Relaxed structures: Au4Cu5Zn

The outermost plane of Au on both faces of a (100) film of Au4Cu5Zn was replaced by Ag, Pt or Hg. The film has 20 atoms in its cell. They relaxed, at the in-plane lattice that an earlier step gave it.

A (100) film of Au4Cu5Zn, about 13 Å thick (on the ordered crystal's own axes), relaxed in PBEsol:
20
Lattice="3.8695 0 0 0 5.3582 0 0 0 25.0726" pbc="T T F"
Au 1.935 4.159 6.586
Cu 1.935 1.598 6.729
Cu 0 2.907 7.775
Au 0 0.32 7.872
Cu 1.935 1.641 9.233
Zn 1.935 4.342 9.203
Au 0 2.987 10.438
Cu 0 0.378 10.498
Cu 1.935 1.785 11.838
Au 1.935 4.45 11.882
Au 0 0.578 13.191
Cu 0 3.242 13.235
Au 1.935 2.04 14.635
Cu 1.935 4.65 14.574
Cu 0 3.387 15.84
Zn 0 0.686 15.87
Au 1.935 4.707 17.2
Cu 1.935 2.121 17.298
Cu 0 3.43 18.344
Au 0 0.869 18.486

A (100) film of Au4Cu5Zn, about 13 Å thick (on the ordered crystal's own axes), relaxed in r2SCAN:
20
Lattice="3.8695 0 0 0 5.3582 0 0 0 25.0726" pbc="T T F"
Au 1.935 4.126 6.498
Cu 1.935 1.567 6.653
Cu 0 2.887 7.715
Au 0 0.298 7.822
Cu 1.935 1.624 9.183
Zn 1.935 4.328 9.157
Au 0 2.977 10.394
Cu 0 0.366 10.469
Cu 1.935 1.777 11.816
Au 1.935 4.441 11.874
Au 0 0.587 13.198
Cu 0 3.25 13.257
Cu 1.935 4.662 14.604
Au 1.935 2.051 14.678
Zn 0 0.7 15.916
Cu 0 3.404 15.889
Au 1.935 4.729 17.251
Cu 1.935 2.141 17.358
Cu 0 3.46 18.42
Au 0 0.901 18.575

A (100) film of Au4Cu5Zn, about 13 Å thick (on the ordered crystal's own axes), with Ag for the outermost Au, relaxed in PBEsol:
20
Lattice="3.8695 0 0 0 5.3582 0 0 0 24.9" pbc="T T F"
Ag 1.935 4.251 6.388
Cu 1.935 1.679 6.721
Cu 0 2.956 7.706
Au 0 0.327 7.775
Zn 1.935 4.319 9.069
Cu 1.935 1.629 9.184
Cu 0 0.375 10.409
Au 0 2.986 10.362
Cu 1.935 1.789 11.771
Au 1.935 4.462 11.776
Au 0 0.566 13.123
Cu 0 3.239 13.129
Au 1.935 2.042 14.538
Cu 1.935 4.653 14.491
Cu 0 3.398 15.716
Zn 0 0.709 15.831
Au 1.935 4.701 17.125
Cu 1.935 2.072 17.194
Cu 0 3.349 18.179
Ag 0 0.776 18.512

A (100) film of Au4Cu5Zn, about 13 Å thick (on the ordered crystal's own axes), with Ag for the outermost Au, relaxed in r2SCAN:
20
Lattice="3.8695 0 0 0 5.3582 0 0 0 24.9" pbc="T T F"
Ag 1.935 4.233 6.281
Cu 1.935 1.667 6.659
Cu 0 2.942 7.649
Au 0 0.307 7.716
Zn 1.935 4.303 9.019
Cu 1.935 1.614 9.138
Au 0 2.974 10.324
Cu 0 0.362 10.375
Cu 1.935 1.784 11.756
Au 1.935 4.458 11.766
Au 0 0.57 13.134
Cu 0 3.244 13.144
Cu 1.935 4.665 14.525
Au 1.935 2.054 14.576
Cu 0 3.414 15.762
Zn 0 0.725 15.881
Au 1.935 4.721 17.184
Cu 1.935 2.086 17.251
Cu 0 3.361 18.241
Ag 0 0.795 18.619

A (100) film of Au4Cu5Zn, about 13 Å thick (on the ordered crystal's own axes), with Pt for the outermost Au, relaxed in PBEsol:
20
Lattice="3.8695 0 0 0 5.3582 0 0 0 24.9" pbc="T T F"
Cu 1.935 1.643 6.628
Pt 1.935 4.189 6.676
Cu 0 2.935 7.7
Au 0 0.376 7.78
Cu 1.935 1.674 9.133
Zn 1.935 4.368 9.135
Cu 0 0.389 10.424
Au 0 2.987 10.383
Cu 1.935 1.776 11.741
Au 1.935 4.453 11.787
Au 0 0.575 13.113
Cu 0 3.252 13.159
Au 1.935 2.041 14.517
Cu 1.935 4.639 14.476
Zn 0 0.66 15.765
Cu 0 3.354 15.767
Au 1.935 4.652 17.12
Cu 1.935 2.093 17.2
Pt 0 0.839 18.224
Cu 0 3.385 18.272

A (100) film of Au4Cu5Zn, about 13 Å thick (on the ordered crystal's own axes), with Pt for the outermost Au, relaxed in r2SCAN:
20
Lattice="3.8695 0 0 0 5.3582 0 0 0 24.9" pbc="T T F"
Cu 1.935 1.623 6.551
Pt 1.935 4.168 6.605
Cu 0 2.922 7.639
Au 0 0.365 7.732
Cu 1.935 1.661 9.087
Zn 1.935 4.355 9.081
Au 0 2.979 10.343
Cu 0 0.381 10.397
Cu 1.935 1.773 11.728
Au 1.935 4.449 11.775
Au 0 0.579 13.125
Cu 0 3.255 13.172
Cu 1.935 4.647 14.503
Au 1.935 2.048 14.557
Zn 0 0.673 15.819
Cu 0 3.367 15.813
Au 1.935 4.663 17.168
Cu 1.935 2.106 17.261
Pt 0 0.86 18.295
Cu 0 3.405 18.349

A (100) film of Au4Cu5Zn, about 13 Å thick (on the ordered crystal's own axes), with Hg for the outermost Au, relaxed in PBEsol:
20
Lattice="3.8695 0 0 0 5.3582 0 0 0 24.9" pbc="T T F"
Hg 1.935 4.188 6.212
Cu 1.935 1.619 6.698
Cu 0 2.914 7.715
Au 0 0.304 7.786
Zn 1.935 4.355 9.117
Cu 1.935 1.639 9.188
Cu 0 0.385 10.417
Au 0 3.004 10.357
Cu 1.935 1.792 11.751
Au 1.935 4.458 11.797
Au 0 0.57 13.103
Cu 0 3.236 13.149
Au 1.935 2.024 14.543
Cu 1.935 4.643 14.483
Cu 0 3.388 15.712
Zn 0 0.673 15.783
Au 1.935 4.724 17.114
Cu 1.935 2.113 17.185
Cu 0 3.408 18.202
Hg 0 0.84 18.688

A (100) film of Au4Cu5Zn, about 13 Å thick (on the ordered crystal's own axes), with Hg for the outermost Au, relaxed in r2SCAN:
20
Lattice="3.8695 0 0 0 5.3582 0 0 0 24.9" pbc="T T F"
Hg 1.935 4.167 6.065
Cu 1.935 1.607 6.633
Au 0 0.289 7.735
Cu 0 2.904 7.662
Cu 1.935 1.632 9.139
Zn 1.935 4.347 9.068
Au 0 2.998 10.321
Cu 0 0.38 10.391
Cu 1.935 1.786 11.73
Au 1.935 4.454 11.784
Au 0 0.574 13.116
Cu 0 3.242 13.17
Cu 1.935 4.648 14.509
Au 1.935 2.03 14.579
Zn 0 0.681 15.832
Cu 0 3.396 15.761
Cu 1.935 2.123 17.238
Au 1.935 4.739 17.165
Cu 0 3.42 18.267
Hg 0 0.861 18.835
